Crystal record: LaCeNi2Bi2 (P-4m2)

This crystal was built from LaNiBi (F-43m) by replacing 50% of the La by Ce in an ordered pattern.

We optimised the atoms and lattice with plane-wave PBEsol in VASP, keeping the symmetry. We then ran r2SCAN (VASP) and v2-sregTM (VASP) on the result. For comparison we relaxed it with the machine-learned potential PET-OMat-S.

Computing times, on virtual CPUs of a shared Intel Xeon server
Method | k-points | One run
PBEsol (VASP) | 8×8×5 | 2.2 min on 8 CPUs
r2SCAN (VASP) | 8×8×5 | 8.3 min on 6 CPUs
v2-sregTM (VASP) | 8×8×5 | 37 min on 6 CPUs
PET-OMat-S | n/a | under 1 s on 1 CPU
One run is the wall time to compute the 6-atom cell from scratch, at fixed geometry with those k-points, plus any analysis of its bands, orbitals and charges, which differs between methods.

PBEsol: Without U the 4f levels lie too near the Fermi level. v2-sregTM is a simplified and regularised form of Tao and Mo's meta-GGA. The density of states is a broadened average over interpolated bands, and can be 20% or more from the value at the Fermi level itself. The spins were started parallel, and another order may lie lower.

Property | Method and value
Formation energy (eV/atom) | PBEsol gives −0.643, PET-OMat-S gives −0.639
Spin moment per atom (μB) | PBEsol gives 0.14, r2SCAN gives 0.16, v2-sregTM gives 0.15
Volume per atom (Å³) | PBEsol gives 23.57, PET-OMat-S gives 24.75
Bulk modulus (GPa) | PET-OMat-S gives 70
Density of states at E_F (states/eV per atom) | PBEsol gives 1.38, r2SCAN gives 0.33, v2-sregTM gives 0.49

It has no band gap in PBEsol, and the states at the Fermi level are mainly Ce f. In GPAW, PBEsol gives a density of states at E_F of 1.86 states/eV per atom.

At 0 K, PET-OMat-S finds no imaginary vibration in a supercell of 48 atoms.

The crystal is tetragonal (P-4m2). Its primitive cell in extended XYZ format, in Å:
6
Lattice="-3.2825 0 3.2825 3.2825 0 3.2825 0 6.562 0" pbc="T T T"
Ni 1.641 5.012 1.641
Ni -1.641 1.55 1.641
Ce 0 0 0
La 0 3.281 3.283
Bi 0 3.281 0
Bi 0 0 3.283